Relaxed structures: Al13In2GeP12As4

A second Ge atom was put on Al sites at different distances from the first, in Ge-doped Al7InP6As2. All runs used one cell of 32 atoms, in which the atoms and the lattice relaxed.

Al13In2GeP12As4 (P1), spin-polarized, relaxed in PBE:
32
Lattice="5.6436 5.6502 0.0037 -5.6234 5.6299 0.004 -2.8222 -2.8174 11.1997" pbc="T T T"
In 1.422 2.857 0.008
Al -1.386 5.638 0.013
Al 4.225 5.615 0.012
In 1.414 8.486 0.014
P -0.074 1.341 1.431
P -2.725 4.296 1.469
P 2.901 4.303 1.503
P -0.06 6.989 1.471
Al -1.42 2.777 2.799
Al -4.195 5.671 2.781
Al 1.438 5.685 2.81
Al -1.414 8.418 2.83
P -2.829 1.424 4.2
As -5.598 4.211 4.198
As 0.028 4.21 4.204
P -2.831 7.051 4.194
Al -1.46 0 5.566
Al -4.146 2.826 5.627
Al 1.476 2.808 5.627
Al -1.469 5.632 5.565
As -0.019 1.396 6.998
P 2.874 4.217 6.975
P -2.795 4.253 7.001
As -0.038 7.072 6.976
Al -7.059 2.853 8.425
Al -1.425 2.868 8.386
Al -4.199 5.599 8.405
Ge 1.439 5.605 8.425
P -2.843 1.541 9.739
P -2.887 7.123 9.726
P 0.022 4.116 9.777
P -5.555 4.158 9.76

Al6InGeP6As2 (P1), close pair, relaxed in PBE:
32
Lattice="5.6826 5.6784 0.0047 -5.6551 5.6509 -0.0015 -2.8351 -2.836 11.122" pbc="T T T"
In 1.433 2.872 0.008
Al 4.246 5.637 0.011
Al -1.376 5.669 0.007
In 1.427 8.519 0.007
P -0.069 1.339 1.413
P -2.74 4.321 1.445
P 2.917 4.324 1.498
P -0.044 7.016 1.465
Al -1.427 2.792 2.767
Al -4.216 5.691 2.766
Al 1.456 5.71 2.804
Al -1.416 8.454 2.803
P -2.84 1.434 4.167
As -5.636 4.219 4.173
As 0.028 4.228 4.174
P -2.839 7.086 4.167
Al -1.471 0.007 5.525
Al -1.478 5.652 5.522
Al -4.16 2.837 5.585
Al 1.479 2.821 5.588
As -0.014 1.396 6.944
P -2.801 4.263 6.941
P 2.86 4.269 6.933
As 0.005 7.065 6.941
Al -1.429 2.875 8.318
Al -4.212 5.61 8.318
Ge -7.109 2.866 8.38
Ge 1.467 5.617 8.386
P -2.851 1.535 9.657
P 0.034 4.127 9.696
P -5.534 4.215 9.694
P -2.941 7.1 9.658

Al6InGeP6As2 (P1), middle pair, spin-polarized, relaxed in PBE:
32
Lattice="5.6523 5.6657 -0.0008 -5.6491 5.6624 0.0017 -2.8286 -2.832 11.1825" pbc="T T T"
Al 4.237 5.616 -0.001
Al -1.408 5.685 0.001
In 1.395 8.521 0.003
P -0.024 1.299 1.406
P -2.787 4.37 1.443
P 2.91 4.314 1.496
P -0.074 7.021 1.465
Ge -1.43 2.789 2.774
Al -4.215 5.703 2.792
Al 1.437 5.707 2.777
Al -1.429 8.457 2.823
P -2.874 1.391 4.217
As -5.623 4.234 4.199
As 0.056 4.265 4.218
P -2.848 7.089 4.192
Al -1.473 -0.013 5.565
Al -4.171 2.835 5.62
Al 1.48 2.813 5.624
Al -1.49 5.662 5.558
As -0.031 1.403 6.979
P 2.874 4.222 6.977
P -2.805 4.261 6.981
As -0.052 7.096 6.971
Al -7.088 2.869 8.422
Al -1.436 2.877 8.377
Al -4.222 5.624 8.361
Ge 1.433 5.622 8.411
P -2.86 1.545 9.732
P -5.574 4.191 9.725
P -2.913 7.138 9.694
P 0.021 4.13 9.767
In -1.394 0.034 11.18

Al6InGeP6As2 (P1), far pair, relaxed in PBE:
32
Lattice="5.661 5.6648 0.0097 -5.6306 5.6344 -0.0003 -2.8205 -2.823 11.1821" pbc="T T T"
In 1.438 2.863 0.004
In 1.415 8.497 0.011
P -0.107 1.375 1.401
P -2.702 4.27 1.444
P 2.915 4.314 1.496
P -0.052 6.992 1.463
Al -1.424 2.778 2.799
Ge -4.199 5.684 2.801
Al 1.451 5.694 2.804
Al -1.408 8.426 2.804
P -2.833 1.421 4.184
As -5.653 4.162 4.234
As 0.038 4.214 4.189
P -2.774 7.106 4.234
Al -1.481 0.015 5.57
Al -4.131 2.812 5.627
Al 1.486 2.84 5.633
Al -1.437 5.635 5.564
As -0.002 1.397 6.976
P -2.792 4.265 6.976
P 2.859 4.265 6.994
As 0.007 7.058 6.984
Al -1.422 2.872 8.344
Al -7.065 2.856 8.402
Al -4.193 5.606 8.387
Ge -4.206 -0.049 8.463
P -2.825 1.542 9.712
P 0.017 4.118 9.749
P -5.554 4.157 9.735
P -2.878 7.136 9.705
Al -4.199 2.824 11.183
Al 1.408 2.809 11.184
